NaAgTa2N4 (C2)

This crystal was derived from NaTaN2 (I-42d) by replacing 50% of the Na by Ag in an ordered pattern, then rearranging the Ag and Na atoms into a pattern of space group C2.

VASP relaxed the cell in HSE06, with PBE PAW potentials (N, Na_pv, Ag, Ta_pv), a 520 eV cutoff, Gaussian smearing of 0.02 eV, 25% exact exchange screened at 0.2 1/Å, and energies, forces and stresses corrected to twice the k-points along each axis by r2SCAN's change. A copy was also relaxed with r2SCAN (VASP).

Computing times, on virtual CPUs of a shared Intel Xeon server
Method | k-points | One run
HSE06 (VASP) | 2×2×2 | 13 min on 16 CPUs
r2SCAN (VASP) | 4×4×4 | 3.8 min on 12 CPUs
G0W0@r2SCAN (VASP) | 3×3×1 | 47 min on 16 CPUs
evGW0@r2SCAN (VASP) | 2×2×1 | 23 min on 16 CPUs
One run is the wall time to compute the 24-atom cell from scratch, at fixed geometry with those k-points, plus any analysis of its bands, orbitals and charges, which differs between methods. Semilocal runs correct the energies, forces and stresses of HSE06 (VASP) for a coarse k-mesh, and a single run's time leaves them out.

The HSE06 k-mesh is coarse, which can put its gap about 0.1 eV off.

Property | Method and value
Band gap (eV) | HSE06 gives 2.79, r2SCAN gives 1.96
Formation energy (eV/atom) | HSE06 gives −0.733, r2SCAN gives −0.849
Volume per atom (Å³) | HSE06 gives 15.28, r2SCAN gives 15.20

In HSE06 the gap is indirect; the conduction edge is mainly Ta d. The self-consistent evGW0@r2SCAN in the program VASP gives a band gap of 2.64 eV.

At 0 K, the machine-learned potential PET-OMAD-S finds no imaginary vibration at the zone centre. In HSE06 another ordering, of space group C2, lies 2 meV/atom lower.

data_NaAgTa2N4
_symmetry_space_group_name_H-M 'C2'
_symmetry_Int_Tables_number 5
_cell_length_a 7.357
_cell_length_b 9.042
_cell_length_c 11.619
_cell_angle_alpha 90
_cell_angle_beta 108.45
_cell_angle_gamma 90
loop_
_atom_site_label
_atom_site_fract_x
_atom_site_fract_y
_atom_site_fract_z
N1 0.1137 0.7025 0.1393
N2 0.2771 0.2066 0.4779
N3 0.0594 0.2018 0.1971
N4 0.3082 0.951 0.0311
N5 0.4663 0.4551 0.3594
N6 0.136 0.4569 0.6902
Ag1 0.3308 0.0798 0.6665
Na1 0 0.0768 0
Na2 0.3342 0.3271 0.1681
Ag2 0 0.3325 0.5
Ta1 0 0.5762 0
Ta2 0.1666 0.0802 0.3384
Ta3 0.1616 0.3277 0.8283
Ta4 0 0.8312 0.5